Relaxed structures: LiTaRuSi

One point defect at a time was put into LiTaRuSi: Si vacancy; Si-on-Ru antisite. The perfect cell has 32 atoms. Its lattice was held, and the atoms relaxed.

LiTaRuSi (F-43m), relaxed in TM (VASP):
{"group": "F-43m", "cell": {"a": 5.992}, "sites": [["Li", "4a", 0, 0, 0], ["Ru", "4b", 0, 0, 0.5], ["Si", "4c", 0.25, 0.25, 0.25], ["Ta", "4d", 0.25, 0.25, 0.75]]}

A neutral Si vacancy in LiTaRuSi (F-43m), 32-atom cell, relaxed in r2SCAN (our DFT code):
{"group": "F-43m", "cell": {"a": 12.017}, "sites": [["Li", "16e", 0.1233, 0.1233, 0.1233], ["Li", "16e", 0.1242, 0.1242, 0.6242], ["Ru", "16e", 0.1243, 0.1243, 0.3757], ["Ru", "16e", 0.1275, 0.1275, 0.8725], ["Si", "4b", 0, 0, 0.5], ["Si", "24g", 0.0019, 0.25, 0.25], ["Ta", "4c", 0.25, 0.25, 0.25], ["Ta", "4d", 0.25, 0.25, 0.75], ["Ta", "24f", 0, 0, 0.2505]]}

A neutral Si vacancy in LiTaRuSi (F-43m), 32-atom cell, relaxed in PBEsol (our DFT code):
{"group": "F-43m", "cell": {"a": 11.97}, "sites": [["Li", "16e", 0.1232, 0.1232, 0.1232], ["Li", "16e", 0.1241, 0.1241, 0.6241], ["Ru", "16e", 0.1243, 0.1243, 0.3757], ["Ru", "16e", 0.1275, 0.1275, 0.8725], ["Si", "4b", 0, 0, 0.5], ["Si", "24g", 0.0018, 0.25, 0.25], ["Ta", "4c", 0.25, 0.25, 0.25], ["Ta", "4d", 0.25, 0.25, 0.75], ["Ta", "24f", 0, 0, 0.2501]]}

A neutral Si-on-Ru antisite in LiTaRuSi (F-43m), 32-atom cell, spin-polarized, relaxed in r2SCAN (our DFT code):
{"group": "F-43m", "cell": {"a": 12.017}, "sites": [["Li", "4a", 0, 0, 0], ["Li", "4b", 0, 0, 0.5], ["Li", "24g", 0.0041, 0.25, 0.25], ["Ru", "4c", 0.25, 0.25, 0.25], ["Ru", "24f", 0, 0, 0.2483], ["Si", "4d", 0.25, 0.25, 0.75], ["Si", "16e", 0.1245, 0.1245, 0.3755], ["Si", "16e", 0.1249, 0.1249, 0.8751], ["Ta", "16e", 0.1245, 0.1245, 0.1245], ["Ta", "16e", 0.127, 0.127, 0.627]]}

A neutral Si-on-Ru antisite in LiTaRuSi (F-43m), 32-atom cell, spin-polarized, relaxed in PBEsol (our DFT code) (doubtful):
{"group": "F-43m", "cell": {"a": 11.97}, "sites": [["Li", "4a", 0, 0, 0], ["Li", "4b", 0, 0, 0.5], ["Li", "24g", 0.0043, 0.25, 0.25], ["Ru", "4c", 0.25, 0.25, 0.25], ["Ru", "24f", 0, 0, 0.2488], ["Si", "4d", 0.25, 0.25, 0.75], ["Si", "16e", 0.1245, 0.1245, 0.3755], ["Si", "16e", 0.1248, 0.1248, 0.8752], ["Ta", "16e", 0.1244, 0.1244, 0.1244], ["Ta", "16e", 0.1264, 0.1264, 0.6264]]}

A neutral Si-on-Ru antisite in LiTaRuSi (F-43m), 32-atom cell, spin-polarized, relaxed in TM (VASP) (doubtful):
{"group": "F-43m", "cell": {"a": 11.983}, "sites": [["Li", "4a", 0, 0, 0], ["Li", "4b", 0, 0, 0.5], ["Li", "24g", 0.0049, 0.25, 0.25], ["Ru", "4c", 0.25, 0.25, 0.25], ["Ru", "24f", 0, 0, 0.2488], ["Si", "4d", 0.25, 0.25, 0.75], ["Si", "16e", 0.1245, 0.1245, 0.3755], ["Si", "16e", 0.1252, 0.1252, 0.8748], ["Ta", "16e", 0.1244, 0.1244, 0.1244], ["Ta", "16e", 0.1267, 0.1267, 0.6267]]}
